Magnetic moments of LiMnAlF6 (P321)

The starting structure is that of NaCaAlF6 (P321), with Ca replaced by Mn, and Na replaced by Li.

Method
VASP relaxed the atoms and the lattice in PBE+U, with PBE PAW potentials (Li_sv, F, Al, Mn_pv), a 520 eV cutoff, Gaussian smearing of 0.05 eV, U = 3.9 eV on Mn d and 3×3×5 k-points along the computed cell's own vectors. r2SCAN was run once at that geometry, with no U, from the same starting spins. The spins are collinear and spin–orbit coupling is left out, so no moment has an orbital part. An atom's moment is the part within a sphere round it, so the atoms' moments needn't add up to the cell's. In a test, such moments on V to Ni lay typically 0.2 to 0.4 μB from measured ordered moments. In a test, a search of spin orders like the one below ended with antiparallel spins for three in four known antiferromagnets, and with parallel ones for seven in eight ferromagnets.

Computing times, on virtual CPUs of a shared Intel Xeon server
Method | k-points | Work | Runs | Total CPU time
PBE+U (VASP) | 3×3×5 | 1 cell of 27 atoms, relaxed | 2 | 68 min
r2SCAN (VASP) | 3×3×5 | 1 cell of 27 atoms, fixed geometry | 1 | 60 min
A total includes any relaxation, mostly from another method's geometry, and further runs for band edges, spin states, other properties or references, whose cells and meshes can differ.

The PBE+U formation energy is against the pure elements, each relaxed by the same method but with no U on Mn. It includes the fitted corrections of Wang et al. (2021) that the Materials Project uses: −0.462 eV for each F and −1.668 eV for each Mn. In a test on known compounds, such values lay typically 0.05 eV per atom from measured enthalpies, and over 0.18 in one case of ten. It doesn't show whether the crystal is stable against other compounds.

Structure
The crystal is trigonal (P321). Its 27-atom cell in extended XYZ format, in Å:
27
Lattice="8.6065 0 0 -4.3033 7.4535 0 0 0 4.7722" pbc="T T T"
Li -3.049 5.282 2.386
Li 6.099 0 2.386
Li 1.254 2.172 2.386
F 5.648 1.782 1.384
F 4.24 4 1.384
F 3.022 1.672 1.384
F 1.344 5.672 3.388
F -0.064 3.453 3.388
F -1.281 5.782 3.388
F 1.216 4.079 1.322
F 0.163 6.467 1.322
F -1.379 4.361 1.322
F 7.317 0.794 3.742
F 4.261 5.94 3.742
F 1.332 0.72 3.742
F 3.013 6.66 1.03
F -0.042 1.514 1.03
F -2.971 6.733 1.03
F 2.925 3.093 3.45
F 4.466 0.986 3.45
F 5.519 3.374 3.45
Al 4.303 2.484 2.409
Al 0 4.969 2.363
Al 0 0 0
Mn 2.732 4.732 0
Mn -1.571 2.721 0
Mn 3.142 0 0

Spin moments in μB, in the same order of atoms:
PBE+U: 0.00 0.00 0.00 0.02 0.02 0.02 0.02 0.02 0.02 0.02 0.02 0.02 0.02 0.02 0.02 0.02 0.02 0.02 0.02 0.02 0.02 0.00 0.00 0.00 4.69 4.69 4.69
r2SCAN: 0.00 0.00 0.00 0.02 0.02 0.02 0.02 0.02 0.02 0.03 0.03 0.03 0.02 0.02 0.02 0.02 0.02 0.02 0.03 0.03 0.03 0.00 0.00 0.00 4.65 4.65 4.65

Results
Net spin moment of the 27-atom cell: PBE+U gives 15.00 μB, r2SCAN gives 15.00 μB
Formation energy: PBE+U gives −3.454 eV/atom
Volume: PBE+U gives 11.34 Å³ per atom

In PBE+U the state given has parallel spins, and a gap at the computed k-points. Its spins started with sizes of 5 μB on Mn. The crystal was first relaxed from a start with parallel spins, and one other pattern of signs was then tried at that geometry. The first state is the one given. The other had antiparallel spins that don't cancel, with a net moment of 5.00 μB for this cell, and lay within 1 meV per atom of Mn of it, above or below. So small a difference leaves the true order open. The relaxation kept the symmetry of the atoms and their starting spins. Any distortions of under 0.02 Å were then averaged out.